Relaxed structures: Al6Si5

A uniaxial stress strained Al6Si5 along [0001]. Positive strain is tensile. The atoms and the rest of the lattice relaxed, so that the only stress is the imposed one.

Al6Si5 (R-3c), relaxed in HSE06 (VASP):
{"group": "R-3c", "cell": {"a": 11.269, "c": 11.461}, "sites": [["Al", "36f", 0.0754, 0.2383, 0.9087], ["Si", "12c", 0, 0, 0.1466], ["Si", "18e", 0, 0.3514, 0.75]]}

Al6Si5 (R-3c), relaxed in LDA (GPAW):
{"group": "R-3c", "cell": {"a": 11.187, "c": 11.394}, "sites": [["Al", "36f", 0.0751, 0.2385, 0.9092], ["Si", "12c", 0, 0, 0.1464], ["Si", "18e", 0, 0.3506, 0.75]]}

Al6Si5 (R-3c), relaxed in TPSS (VASP):
{"group": "R-3c", "cell": {"a": 11.271, "c": 11.5}, "sites": [["Al", "36f", 0.0744, 0.2383, 0.9083], ["Si", "12c", 0, 0, 0.1467], ["Si", "18e", 0, 0.3523, 0.75]]}

Al6Si5 (R-3c), -1% uniaxial strain along [0001], relaxed in HSE06 (VASP):
{"group": "R-3c", "cell": {"a": 11.295, "c": 11.346}, "sites": [["Al", "36f", 0.0758, 0.2379, 0.9087], ["Si", "12c", 0, 0, 0.1459], ["Si", "18e", 0, 0.3511, 0.75]]}

Al6Si5 (R-3c), -1% uniaxial strain along [0001], relaxed in PBEsol (VASP):
{"group": "R-3c", "cell": {"a": 11.284, "c": 11.351}, "sites": [["Al", "36f", 0.0752, 0.238, 0.9093], ["Si", "12c", 0, 0, 0.1457], ["Si", "18e", 0, 0.3504, 0.75]]}

Al6Si5 (R-3c), -1% uniaxial strain along [0001], relaxed in r2SCAN (VASP):
{"group": "R-3c", "cell": {"a": 11.315, "c": 11.37}, "sites": [["Al", "36f", 0.0765, 0.2383, 0.9095], ["Si", "12c", 0, 0, 0.1462], ["Si", "18e", 0, 0.3491, 0.75]]}

Al6Si5 (R-3c), -1% uniaxial strain along [0001], relaxed in LDA (GPAW):
{"group": "R-3c", "cell": {"a": 11.216, "c": 11.28}, "sites": [["Al", "36f", 0.0756, 0.2382, 0.9093], ["Si", "12c", 0, 0, 0.1456], ["Si", "18e", 0, 0.3503, 0.75]]}

Al6Si5 (R-3c), -1% uniaxial strain along [0001], relaxed in TPSS (VASP):
{"group": "R-3c", "cell": {"a": 11.299, "c": 11.385}, "sites": [["Al", "36f", 0.0748, 0.2379, 0.9083], ["Si", "12c", 0, 0, 0.146], ["Si", "18e", 0, 0.352, 0.75]]}

Al6Si5 (R-3c), +1% uniaxial strain along [0001], relaxed in HSE06 (VASP):
{"group": "R-3c", "cell": {"a": 11.244, "c": 11.576}, "sites": [["Al", "36f", 0.0751, 0.2386, 0.9086], ["Si", "12c", 0, 0, 0.1473], ["Si", "18e", 0, 0.3516, 0.75]]}

Al6Si5 (R-3c), +1% uniaxial strain along [0001], relaxed in PBEsol (VASP):
{"group": "R-3c", "cell": {"a": 11.225, "c": 11.58}, "sites": [["Al", "36f", 0.0743, 0.2387, 0.9091], ["Si", "12c", 0, 0, 0.1472], ["Si", "18e", 0, 0.3511, 0.75]]}

Al6Si5 (R-3c), +1% uniaxial strain along [0001], relaxed in r2SCAN (VASP):
{"group": "R-3c", "cell": {"a": 11.265, "c": 11.6}, "sites": [["Al", "36f", 0.0757, 0.239, 0.9092], ["Si", "12c", 0, 0, 0.1476], ["Si", "18e", 0, 0.3497, 0.75]]}

Al6Si5 (R-3c), +1% uniaxial strain along [0001], relaxed in LDA (GPAW):
{"group": "R-3c", "cell": {"a": 11.159, "c": 11.508}, "sites": [["Al", "36f", 0.0747, 0.2389, 0.9091], ["Si", "12c", 0, 0, 0.1471], ["Si", "18e", 0, 0.351, 0.75]]}

Al6Si5 (R-3c), +1% uniaxial strain along [0001], relaxed in TPSS (VASP):
{"group": "R-3c", "cell": {"a": 11.243, "c": 11.615}, "sites": [["Al", "36f", 0.074, 0.2387, 0.9082], ["Si", "12c", 0, 0, 0.1474], ["Si", "18e", 0, 0.3526, 0.75]]}

Al6Si5 (R-3c), +2% uniaxial strain along [0001], relaxed in HSE06 (VASP):
{"group": "R-3c", "cell": {"a": 11.219, "c": 11.69}, "sites": [["Al", "36f", 0.0748, 0.239, 0.9086], ["Si", "12c", 0, 0, 0.148], ["Si", "18e", 0, 0.3519, 0.75]]}

Al6Si5 (R-3c), +2% uniaxial strain along [0001], relaxed in PBEsol (VASP):
{"group": "R-3c", "cell": {"a": 11.196, "c": 11.695}, "sites": [["Al", "36f", 0.0739, 0.2391, 0.909], ["Si", "12c", 0, 0, 0.148], ["Si", "18e", 0, 0.3514, 0.75]]}

Al6Si5 (R-3c), +2% uniaxial strain along [0001], relaxed in r2SCAN (VASP):
{"group": "R-3c", "cell": {"a": 11.24, "c": 11.715}, "sites": [["Al", "36f", 0.0754, 0.2394, 0.9091], ["Si", "12c", 0, 0, 0.1483], ["Si", "18e", 0, 0.35, 0.75]]}

Al6Si5 (R-3c), +2% uniaxial strain along [0001], relaxed in LDA (GPAW):
{"group": "R-3c", "cell": {"a": 11.131, "c": 11.622}, "sites": [["Al", "36f", 0.0743, 0.2393, 0.909], ["Si", "12c", 0, 0, 0.1479], ["Si", "18e", 0, 0.3513, 0.75]]}

Al6Si5 (R-3c), +2% uniaxial strain along [0001], relaxed in TPSS (VASP):
{"group": "R-3c", "cell": {"a": 11.217, "c": 11.73}, "sites": [["Al", "36f", 0.0737, 0.2391, 0.9082], ["Si", "12c", 0, 0, 0.1481], ["Si", "18e", 0, 0.3528, 0.75]]}

Al6Si5 (R-3c), +2% uniaxial strain along [0001], other dimensions held, relaxed in HSE06 (VASP):
{"group": "R-3c", "cell": {"a": 11.269, "c": 11.69}, "sites": [["Al", "36f", 0.075, 0.2388, 0.9086], ["Si", "12c", 0, 0, 0.1479], ["Si", "18e", 0, 0.3517, 0.75]]}

Al6Si5 (R-3c), +2% uniaxial strain along [0001], other dimensions held, relaxed in PBEsol (VASP):
{"group": "R-3c", "cell": {"a": 11.254, "c": 11.695}, "sites": [["Al", "36f", 0.0742, 0.2389, 0.909], ["Si", "12c", 0, 0, 0.1478], ["Si", "18e", 0, 0.3511, 0.75]]}

Al6Si5 (R-3c), +2% uniaxial strain along [0001], other dimensions held, relaxed in r2SCAN (VASP):
{"group": "R-3c", "cell": {"a": 11.29, "c": 11.715}, "sites": [["Al", "36f", 0.0756, 0.2392, 0.9091], ["Si", "12c", 0, 0, 0.1482], ["Si", "18e", 0, 0.3498, 0.75]]}

Al6Si5 (R-3c), +2% uniaxial strain along [0001], other dimensions held, relaxed in LDA (GPAW):
{"group": "R-3c", "cell": {"a": 11.187, "c": 11.622}, "sites": [["Al", "36f", 0.0746, 0.2391, 0.909], ["Si", "12c", 0, 0, 0.1477], ["Si", "18e", 0, 0.3509, 0.75]]}

Al6Si5 (R-3c), +2% uniaxial strain along [0001], other dimensions held, relaxed in TPSS (VASP):
{"group": "R-3c", "cell": {"a": 11.271, "c": 11.73}, "sites": [["Al", "36f", 0.074, 0.2389, 0.9082], ["Si", "12c", 0, 0, 0.1479], ["Si", "18e", 0, 0.3526, 0.75]]}
